Computed properties of Ga8PAs5Sb2 (R3m)

This crystal was modelled from Al8PAs5Sb2 (R3m; itself made from AlAs by substitution) by replacing Al by Ga.

Method
The geometry is from r2SCAN (our DFT code, 500 eV cutoff) under symmetry constraints. Single-point runs followed with the hybrid HSE06 (our DFT code).

Computing times, on virtual CPUs of a shared AMD EPYC server
Method | k-points | One run
r2SCAN (our DFT code) | 7×7×7 | 1.7 min on 4 CPUs
mBEEF (VASP) | 7×7×7 | not given
HSE12+SOC (our DFT code) | 4×4×4 | 8.3 min on 16 CPUs
HSE06 (our DFT code) | 4×4×4 | 2.8 min on 6 CPUs
One run is the wall time to compute the 16-atom cell from scratch, at fixed geometry with those k-points, plus any analysis of its bands, orbitals and charges, which differs between methods. Semilocal runs correct the energies, forces and stresses of HSE06 (our DFT code) for a coarse k-mesh, and a single run's time leaves them out.

Spin-orbit coupling is left out of the properties listed below, though the crystal holds Sb. The formation energy's elemental references include orthorhombic P. For the thermal conductivity, force constants were fitted to randomly displaced supercells, with k-meshes of their own, for the phonons' Boltzmann equation with three-phonon, four-phonon and isotope scattering. The crystal is perfect, ordered and at its 0 K volume, and conduction and scattering by electrons are left out. With r2SCAN or PBEsol, half of about 90 measured crystals came within a fifth and nine in ten within a factor of 2, not counting the softest and most anharmonic, for which no value is given. Where a gap was too narrow for Born charges, long-range dipole forces are left out, which in tests changed a value by up to about 10%. A random alloy can conduct several times less than an ordered one, and tens of times less if its masses differ widely. A learned potential lacks long-range dipole forces, and is typically 10 to 25% from DFT. The HSE06 k-mesh is coarse, which can put its gap about 0.1 eV off.

Structure
The crystal is trigonal (R3m). Its primitive cell in extended XYZ format, in Å:
16
Lattice="-4.073 0 0 2.0365 -3.5273 0 2.0365 1.1758 26.6265" pbc="T T T"
Ga 0 0 0.257
Ga -2.037 -1.176 3.512
Ga 0 -2.352 6.76
Ga 0 0 10.01
Ga -2.037 -1.176 13.09
Ga 0 -2.352 16.327
Ga 0 0 19.985
Ga 2.037 -1.176 23.227
P -2.037 -1.176 10.721
As -2.037 -1.176 1.053
As 0 -2.352 4.303
As 0 0 7.551
As 0 -2.352 13.885
As 2.037 -1.176 20.782
Sb 0 0 17.34
Sb 0 -2.352 24.238

Properties
Property | r2SCAN | HSE06
Band gap (eV) | 0.00 | 0.36
Formation energy (eV/atom) | −0.370 | n/a
Volume per atom (Å³) | 23.91 | n/a
Mean lattice thermal conductivity at 300 K (W/(m K)) | 20.1 | n/a

It has no band gap in r2SCAN. The machine-learned potential PET-OMAD-S+D3(BJ) disagrees on the formation energy, giving −0.203 eV/atom. PBEsol in our DFT code disagrees on the formation energy, giving −0.243 eV/atom.

Stability
At 0 K, r2SCAN finds no imaginary vibration at the zone centre.